Orthorhombic HfTiCr4 from first principles

HfTiCr4 was built from TiCr2 (Fd-3m) by making a 2 + 2 superlattice of Ti and Hf (001) planes.

Our DFT code relaxed the cell in r2SCAN, with our DFT code's soft PAW datasets, plane waves to 500 eV, Gaussian smearing of 0.1 eV. A copy was also relaxed with the hybrid HSE06 (our DFT code), PBEsol (our DFT code) and the machine-learned potential PET-OMat-S.

Computing times, on virtual CPUs of a shared AMD EPYC server
Method | k-points | One run
r2SCAN (our DFT code) | 6×6×4 | 79 s on 1 CPU
PBEsol (our DFT code) | 6×6×4 | 52 s on 1 CPU
MS-B86bl (VASP) | 6×6×4 | not given
r2SCAN+rVV10 (our DFT code) | 6×6×4 | 68 s on 1 CPU
HSE06 (our DFT code) | 6×6×4 | 1.8 min on 6 CPUs
PET-OMat-S | n/a | under 1 s on 1 CPU
One run is the wall time to compute the 12-atom cell from scratch, at fixed geometry with those k-points, plus any analysis of its bands, orbitals and charges, which differs between methods.

The properties listed below are for a state with no moment on Cr. HSE06 tends to make a metal's bands too wide and its moments too large, so a GGA is often nearer to measurement. The density of states is a broadened average over interpolated bands, and can be 20% or more from the value at the Fermi level itself.

data_HfTiCr4
_symmetry_space_group_name_H-M 'Pmma'
_symmetry_Int_Tables_number 51
_cell_length_a 4.913
_cell_length_b 4.905
_cell_length_c 6.942
_cell_angle_alpha 90
_cell_angle_beta 90
_cell_angle_gamma 90
loop_
_atom_site_label
_atom_site_fract_x
_atom_site_fract_y
_atom_site_fract_z
Hf1 0.25 0 0.6285
Ti1 0.75 0.5 0.1214
Cr1 0.25 0.2531 0.2451
Cr2 0 0.5 0.5
Cr3 0 0 0

Property | r2SCAN | HSE06 | PBEsol | PET-OMat-S
Formation energy (eV/atom) | 0.095 | 0.663 | −0.101 | −0.102
Volume per atom (Å³) | 13.94 | 13.72 | 13.66 | 14.13
Bulk modulus (GPa) | 206 | 220 | 209 | 194
Density of states within 0.4 eV of E_F (states/eV per atom) | 0.63 | 0.43 | 0.70 | n/a
Shear modulus (GPa) | 73 | 73 | 73 | 60
Debye temperature from elasticity (K) | 404 | 403 | 402 | 368

It has no band gap in r2SCAN, and the states at the Fermi level are mainly Cr d. It has none in HSE06 either.

At 0 K, PBEsol finds no imaginary vibration at the zone centre. In r2SCAN it is unstable against its elements.